Relaxed structures: Pb2SSe

One point defect at a time was put into strained Pb2SSe: S vacancy; S-on-Se antisite; H interstitial. The perfect cell has 28 atoms. Its lattice was held, and the atoms relaxed.

Pb2SSe (R-3m), under +1.5% of biaxial strain in the (0001) plane ({111} on the underlying cubic axes), relaxed in PBEsol (VASP):
{"group": "R-3m", "cell": {"a": 4.308, "c": 20.435}, "sites": [["Pb", "6c", 0, 0, 0.2467], ["S", "3b", 0, 0, 0.5], ["Se", "3a", 0, 0, 0]]}

A neutral S vacancy in Pb2SSe (R-3m), under +1.5% of biaxial strain in the (0001) plane ({111} on the underlying cubic axes), 28-atom cell, relaxed in PBEsol (VASP):
{"group": "R-3", "cell": {"a": 11.397, "c": 20.435}, "sites": [["Pb", "6c", 0, 0, 0.2536], ["Pb", "18f", 0.0448, 0.808, 0.9208], ["Pb", "18f", 0.0491, 0.8105, 0.4131], ["S", "18f", 0.0501, 0.8099, 0.6665], ["Se", "3b", 0, 0, 0.5], ["Se", "18f", 0.0417, 0.8041, 0.1682]]}

A neutral S-on-Se antisite in Pb2SSe (R-3m), under +1.5% of biaxial strain in the (0001) plane ({111} on the underlying cubic axes), 28-atom cell, relaxed in PBEsol (VASP):
{"group": "R-3", "cell": {"a": 11.397, "c": 20.435}, "sites": [["Pb", "6c", 0, 0, 0.2529], ["Pb", "18f", 0.0466, 0.8133, 0.4146], ["Pb", "18f", 0.0487, 0.8096, 0.9203], ["S", "3a", 0, 0, 0], ["S", "3b", 0, 0, 0.5], ["S", "18f", 0.0449, 0.8066, 0.6673], ["Se", "18f", 0.0487, 0.8101, 0.1667]]}

A neutral H interstitial in Pb2SSe (R-3m), under +1.5% of biaxial strain in the (0001) plane ({111} on the underlying cubic axes), 28-atom cell, relaxed in PBEsol (VASP):
29
Lattice="4.3078 -4.9742 6.8118 -2.1539 -6.2178 -6.8118 6.4617 1.2436 -6.8118" pbc="T T T"
Se 4.27 -5.225 -8.374
Pb 1.905 -6.297 -6.665
Pb 6.642 -6.32 -6.667
Pb 4.277 -2.726 -6.658
Pb 6.383 1.028 -6.658
H 4.281 -7.667 -6.375
S -0.077 -7.671 -5.017
S 4.257 -7.677 -5.002
S 8.595 -7.669 -5.004
S 2.089 -3.926 -5.005
S 6.434 -3.92 -5.017
S 4.271 -0.241 -5.017
Pb 1.936 -8.98 -3.379
Pb 6.546 -9.033 -3.381
Pb -0.048 -5.178 -3.356
Pb 8.577 -5.192 -3.355
Pb 4.297 -5.016 -3.383
Pb 2.099 -1.465 -3.356
Pb 6.413 -1.456 -3.356
Se 4.228 -10.128 -1.657
Se 6.401 -6.477 -1.656
Se 2.156 -6.42 -1.659
Se -0.047 -2.701 -1.6
Se 4.287 -2.676 -1.565
Se 8.53 -2.69 -1.56
Pb 6.393 -4.188 0.148
Pb 4.262 -7.678 0.153
Pb 2.121 -3.916 0.153
S 4.251 -5.214 1.808
